Relaxed structures: TiPt2Cu

In TiPt2Cu, every Ti atom was replaced by Zr, Hf or Ta. Each began in the structure of TiPt2Cu, and the atoms and the lattice relaxed within its symmetry.

TiPt2Cu (I4/mmm), relaxed in LDA (GPAW):
{"group": "I4/mmm", "cell": {"a": 3.856, "c": 7.352}, "sites": [["Cu", "2b", 0, 0, 0.5], ["Pt", "4d", 0, 0.5, 0.25], ["Ti", "2a", 0, 0, 0]]}

TiPt2Cu (I4/mmm), relaxed in TM (VASP):
{"group": "I4/mmm", "cell": {"a": 3.895, "c": 7.413}, "sites": [["Cu", "2b", 0, 0, 0.5], ["Pt", "4d", 0, 0.5, 0.25], ["Ti", "2a", 0, 0, 0]]}

TiPt2Cu (I4/mmm), relaxed in r2SCAN+SOC (our DFT code):
{"group": "I4/mmm", "cell": {"a": 3.915, "c": 7.412}, "sites": [["Cu", "2b", 0, 0, 0.5], ["Pt", "4d", 0, 0.5, 0.25], ["Ti", "2a", 0, 0, 0]]}

TiPt2Cu (I4/mmm), relaxed in HISS (our DFT code):
{"group": "I4/mmm", "cell": {"a": 3.923, "c": 7.307}, "sites": [["Cu", "2b", 0, 0, 0.5], ["Pt", "4d", 0, 0.5, 0.25], ["Ti", "2a", 0, 0, 0]]}

TiPt2Cu (I4/mmm), relaxed in HSE06 (our DFT code):
{"group": "I4/mmm", "cell": {"a": 3.927, "c": 7.358}, "sites": [["Cu", "2b", 0, 0, 0.5], ["Pt", "4d", 0, 0.5, 0.25], ["Ti", "2a", 0, 0, 0]]}

ZrPt2Cu (I4/mmm), relaxed in TM (VASP):
{"group": "I4/mmm", "cell": {"a": 3.975, "c": 7.808}, "sites": [["Cu", "2b", 0, 0, 0.5], ["Pt", "4d", 0, 0.5, 0.25], ["Zr", "2a", 0, 0, 0]]}

ZrPt2Cu (I4/mmm), relaxed in r2SCAN+SOC (our DFT code):
{"group": "I4/mmm", "cell": {"a": 4.004, "c": 7.807}, "sites": [["Cu", "2b", 0, 0, 0.5], ["Pt", "4d", 0, 0.5, 0.25], ["Zr", "2a", 0, 0, 0]]}

ZrPt2Cu (I4/mmm), relaxed in HISS (our DFT code):
{"group": "I4/mmm", "cell": {"a": 3.997, "c": 7.777}, "sites": [["Cu", "2b", 0, 0, 0.5], ["Pt", "4d", 0, 0.5, 0.25], ["Zr", "2a", 0, 0, 0]]}

ZrPt2Cu (I4/mmm), relaxed in HSE06 (our DFT code):
{"group": "I4/mmm", "cell": {"a": 4.003, "c": 7.802}, "sites": [["Cu", "2b", 0, 0, 0.5], ["Pt", "4d", 0, 0.5, 0.25], ["Zr", "2a", 0, 0, 0]]}

HfPt2Cu (I4/mmm), relaxed in TM (VASP):
{"group": "I4/mmm", "cell": {"a": 3.962, "c": 7.726}, "sites": [["Cu", "2b", 0, 0, 0.5], ["Hf", "2a", 0, 0, 0], ["Pt", "4d", 0, 0.5, 0.25]]}

HfPt2Cu (I4/mmm), relaxed in r2SCAN+SOC (our DFT code):
{"group": "I4/mmm", "cell": {"a": 3.991, "c": 7.738}, "sites": [["Cu", "2b", 0, 0, 0.5], ["Hf", "2a", 0, 0, 0], ["Pt", "4d", 0, 0.5, 0.25]]}

HfPt2Cu (I4/mmm), relaxed in HISS (our DFT code):
{"group": "I4/mmm", "cell": {"a": 4.0, "c": 7.694}, "sites": [["Cu", "2b", 0, 0, 0.5], ["Hf", "2a", 0, 0, 0], ["Pt", "4d", 0, 0.5, 0.25]]}

HfPt2Cu (I4/mmm), relaxed in HSE06 (our DFT code):
{"group": "I4/mmm", "cell": {"a": 4.009, "c": 7.717}, "sites": [["Cu", "2b", 0, 0, 0.5], ["Hf", "2a", 0, 0, 0], ["Pt", "4d", 0, 0.5, 0.25]]}

TaPt2Cu (I4/mmm), relaxed in PBEsol (our DFT code):
{"group": "I4/mmm", "cell": {"a": 3.889, "c": 7.703}, "sites": [["Cu", "2b", 0, 0, 0.5], ["Pt", "4d", 0, 0.5, 0.25], ["Ta", "2a", 0, 0, 0]]}

TaPt2Cu (I4/mmm), relaxed in LDA (GPAW):
{"group": "I4/mmm", "cell": {"a": 3.857, "c": 7.657}, "sites": [["Cu", "2b", 0, 0, 0.5], ["Pt", "4d", 0, 0.5, 0.25], ["Ta", "2a", 0, 0, 0]]}

TaPt2Cu (I4/mmm), relaxed in TM (VASP):
{"group": "I4/mmm", "cell": {"a": 3.89, "c": 7.723}, "sites": [["Cu", "2b", 0, 0, 0.5], ["Pt", "4d", 0, 0.5, 0.25], ["Ta", "2a", 0, 0, 0]]}

TaPt2Cu (I4/mmm), relaxed in r2SCAN+SOC (our DFT code):
{"group": "I4/mmm", "cell": {"a": 3.915, "c": 7.694}, "sites": [["Cu", "2b", 0, 0, 0.5], ["Pt", "4d", 0, 0.5, 0.25], ["Ta", "2a", 0, 0, 0]]}

TaPt2Cu (I4/mmm), relaxed in HISS (our DFT code):
{"group": "I4/mmm", "cell": {"a": 3.911, "c": 7.638}, "sites": [["Cu", "2b", 0, 0, 0.5], ["Pt", "4d", 0, 0.5, 0.25], ["Ta", "2a", 0, 0, 0]]}

TaPt2Cu (I4/mmm), relaxed in HSE06 (our DFT code):
{"group": "I4/mmm", "cell": {"a": 3.92, "c": 7.674}, "sites": [["Cu", "2b", 0, 0, 0.5], ["Pt", "4d", 0, 0.5, 0.25], ["Ta", "2a", 0, 0, 0]]}

ZrPt2Cu (I4/mmm), held on the lattice of TiPt2Cu, relaxed in r2SCAN (our DFT code):
{"group": "I4/mmm", "cell": {"a": 3.922, "c": 7.402}, "sites": [["Cu", "2b", 0, 0, 0.5], ["Pt", "4d", 0, 0.5, 0.25], ["Zr", "2a", 0, 0, 0]]}

ZrPt2Cu (I4/mmm), held on the lattice of TiPt2Cu, relaxed in PBEsol (our DFT code):
{"group": "I4/mmm", "cell": {"a": 3.89, "c": 7.4}, "sites": [["Cu", "2b", 0, 0, 0.5], ["Pt", "4d", 0, 0.5, 0.25], ["Zr", "2a", 0, 0, 0]]}

ZrPt2Cu (I4/mmm), held on the lattice of TiPt2Cu, relaxed in TM (VASP):
{"group": "I4/mmm", "cell": {"a": 3.896, "c": 7.414}, "sites": [["Cu", "2b", 0, 0, 0.5], ["Pt", "4d", 0, 0.5, 0.25], ["Zr", "2a", 0, 0, 0]]}

ZrPt2Cu (I4/mmm), held on the lattice of TiPt2Cu, relaxed in r2SCAN+SOC (our DFT code):
{"group": "I4/mmm", "cell": {"a": 3.915, "c": 7.412}, "sites": [["Cu", "2b", 0, 0, 0.5], ["Pt", "4d", 0, 0.5, 0.25], ["Zr", "2a", 0, 0, 0]]}

ZrPt2Cu (I4/mmm), held on the lattice of TiPt2Cu, relaxed in HISS (our DFT code):
{"group": "I4/mmm", "cell": {"a": 3.923, "c": 7.307}, "sites": [["Cu", "2b", 0, 0, 0.5], ["Pt", "4d", 0, 0.5, 0.25], ["Zr", "2a", 0, 0, 0]]}

ZrPt2Cu (I4/mmm), held on the lattice of TiPt2Cu, relaxed in HSE06 (our DFT code):
{"group": "I4/mmm", "cell": {"a": 3.927, "c": 7.358}, "sites": [["Cu", "2b", 0, 0, 0.5], ["Pt", "4d", 0, 0.5, 0.25], ["Zr", "2a", 0, 0, 0]]}
